Relaxed structures: NbNiSi4

Hydrostatic pressure was applied to NbNiSi4. The atoms and the lattice relaxed at each pressure.

NbNiSi4 (F222), unstable to distortion according to a learned potential, relaxed in SCAN (VASP):
{"group": "F222", "cell": {"a": 4.579, "b": 8.019, "c": 8.858}, "sites": [["Nb", "4d", 0.25, 0.25, 0.75], ["Ni", "4b", 0, 0, 0.5], ["Si", "8f", 0, 0.1598, 0], ["Si", "8i", 0.25, 0.0836, 0.25]]}

NbNiSi4 (F222), unstable to distortion according to a learned potential, relaxed in optB88-vdW (CP2K):
{"group": "F222", "cell": {"a": 4.574, "b": 8.281, "c": 9.041}, "sites": [["Nb", "4d", 0.25, 0.25, 0.75], ["Ni", "4b", 0, 0, 0.5], ["Si", "8f", 0, 0.1531, 0], ["Si", "8i", 0.25, 0.0821, 0.25]]}

NbNiSi4 (F222), at 2 GPa, relaxed in PBE (VASP):
{"group": "F222", "cell": {"a": 4.591, "b": 8.028, "c": 8.928}, "sites": [["Nb", "4d", 0.25, 0.25, 0.75], ["Ni", "4b", 0, 0, 0.5], ["Si", "8f", 0, 0.1611, 0], ["Si", "8i", 0.25, 0.0844, 0.25]]}

NbNiSi4 (F222), at 2 GPa, relaxed in optB88-vdW (CP2K):
{"group": "F222", "cell": {"a": 4.568, "b": 8.205, "c": 9.0}, "sites": [["Nb", "4d", 0.25, 0.25, 0.75], ["Ni", "4b", 0, 0, 0.5], ["Si", "8f", 0, 0.1548, 0], ["Si", "8i", 0.25, 0.0826, 0.25]]}

NbNiSi4 (F222), at 4 GPa, relaxed in PBE (VASP):
{"group": "F222", "cell": {"a": 4.575, "b": 7.987, "c": 8.893}, "sites": [["Nb", "4d", 0.25, 0.25, 0.75], ["Ni", "4b", 0, 0, 0.5], ["Si", "8f", 0, 0.1614, 0], ["Si", "8i", 0.25, 0.0845, 0.25]]}

NbNiSi4 (F222), at 4 GPa, relaxed in optB88-vdW (CP2K):
{"group": "F222", "cell": {"a": 4.56, "b": 8.139, "c": 8.96}, "sites": [["Nb", "4d", 0.25, 0.25, 0.75], ["Ni", "4b", 0, 0, 0.5], ["Si", "8f", 0, 0.1563, 0], ["Si", "8i", 0.25, 0.083, 0.25]]}

NbNiSi4 (F222), at 6 GPa, relaxed in PBE (VASP):
{"group": "F222", "cell": {"a": 4.559, "b": 7.949, "c": 8.86}, "sites": [["Nb", "4d", 0.25, 0.25, 0.75], ["Ni", "4b", 0, 0, 0.5], ["Si", "8f", 0, 0.1616, 0], ["Si", "8i", 0.25, 0.0846, 0.25]]}

NbNiSi4 (F222), at 6 GPa, relaxed in optB88-vdW (CP2K):
{"group": "F222", "cell": {"a": 4.551, "b": 8.083, "c": 8.923}, "sites": [["Nb", "4d", 0.25, 0.25, 0.75], ["Ni", "4b", 0, 0, 0.5], ["Si", "8f", 0, 0.1574, 0], ["Si", "8i", 0.25, 0.0833, 0.25]]}

NbNiSi4 (F222), at 8 GPa, relaxed in PBE (VASP):
{"group": "F222", "cell": {"a": 4.544, "b": 7.914, "c": 8.829}, "sites": [["Nb", "4d", 0.25, 0.25, 0.75], ["Ni", "4b", 0, 0, 0.5], ["Si", "8f", 0, 0.1618, 0], ["Si", "8i", 0.25, 0.0847, 0.25]]}

NbNiSi4 (F222), at 8 GPa, relaxed in SCAN (VASP):
{"group": "F222", "cell": {"a": 4.523, "b": 7.871, "c": 8.732}, "sites": [["Nb", "4d", 0.25, 0.25, 0.75], ["Ni", "4b", 0, 0, 0.5], ["Si", "8f", 0, 0.1616, 0], ["Si", "8i", 0.25, 0.0841, 0.25]]}

NbNiSi4 (F222), at 8 GPa, relaxed in optB88-vdW (CP2K):
{"group": "F222", "cell": {"a": 4.54, "b": 8.034, "c": 8.888}, "sites": [["Nb", "4d", 0.25, 0.25, 0.75], ["Ni", "4b", 0, 0, 0.5], ["Si", "8f", 0, 0.1582, 0], ["Si", "8i", 0.25, 0.0835, 0.25]]}
